Orthorhombic ErMnAs3 from first principles

The starting structure is that of DyVSb3 (Pbcm), with Dy replaced by Er, V replaced by Mn, and Sb replaced by As.

Method
VASP relaxed the atoms and the lattice in PBE, with PBE PAW potentials (Mn_pv, As, Er_3), a 520 eV cutoff, Gaussian smearing of 0.1 eV and 2×5×5 k-points along the computed cell's own vectors. The spins are collinear and spin–orbit coupling is left out, so no moment has an orbital part. An atom's moment is the part within a sphere round it, so the atoms' moments needn't add up to the cell's. In a test, such moments on V to Ni lay typically 0.2 to 0.4 μB from measured ordered moments. In a test, a search of spin orders like the one below ended with antiparallel spins for three in four known antiferromagnets, and with parallel ones for seven in eight ferromagnets.

Computing times, on virtual CPUs of a shared Intel Xeon server
Method | k-points | Work | Runs | Total CPU time
PBE (VASP) | 2×5×5 | 1 cell of 20 atoms, relaxed | 5 | 2.7 h
A total includes any relaxation, mostly from another method's geometry, and further runs for band edges, spin states, other properties or references, whose cells and meshes can differ.

The 4f electrons of Er are frozen in the core, as in Er³⁺, so no computed moment includes theirs. By Hund's rules the free ion has 9 μB, from spin and orbit together, and a crystal's field can lower that. The PBE formation energy is against the pure elements, each relaxed by the same method, and has no fitted corrections. In a test on known compounds, such values lay typically 0.05 eV per atom from measured enthalpies, and over 0.18 in one case of ten. It doesn't show whether the crystal is stable against other compounds.

Results
Property | Method and value
Net spin moment of the 20-atom cell, without the 4f electrons of Er | PBE gives 9.10 μB
Formation energy | PBE gives −0.665 eV/atom
Volume | PBE gives 18.60 Å³ per atom

In PBE the state given has parallel spins, and no gap or one of under 0.1 eV. Its spins started with sizes of 4 μB on Mn. The crystal was first relaxed from a start with parallel spins, and two other patterns of signs were then tried at that geometry. The first state is the one given. The nearest other had antiparallel spins that cancel, and lay 117 meV per atom of Mn above it. An order that wasn't tried may lie lower. The relaxation kept the symmetry of the atoms and their starting spins. Any distortions of under 0.02 Å were then averaged out.

Structure
The crystal is orthorhombic (Pbcm). Its 20-atom cell in POSCAR format:
ErMnAs3
1.0
11.9408 0 0
0 5.6554 0
0 0 5.5077
Mn As Er
4 12 4
Direct
0.0893 0.25 0
0.9107 0.75 0.5
0.9107 0.75 0
0.0893 0.25 0.5
0.9312 0.1093 0.75
0.0688 0.8907 0.25
0.9312 0.3907 0.25
0.0688 0.6093 0.75
0.7776 0.5017 0.75
0.2224 0.4983 0.25
0.7776 0.9983 0.25
0.2224 0.0017 0.75
0.4985 0.25 0
0.5015 0.75 0.5
0.5015 0.75 0
0.4985 0.25 0.5
0.6875 0.0043 0.75
0.3125 0.9957 0.25
0.6875 0.4957 0.25
0.3125 0.5043 0.75

Spin moments in μB, without the 4f electrons of Er, in the same order of atoms:
PBE: 2.42 2.42 2.42 2.42 −0.11 −0.11 −0.11 −0.11 −0.04 −0.04 −0.04 −0.04 0.00 0.00 0.00 0.00 −0.01 −0.01 −0.01 −0.01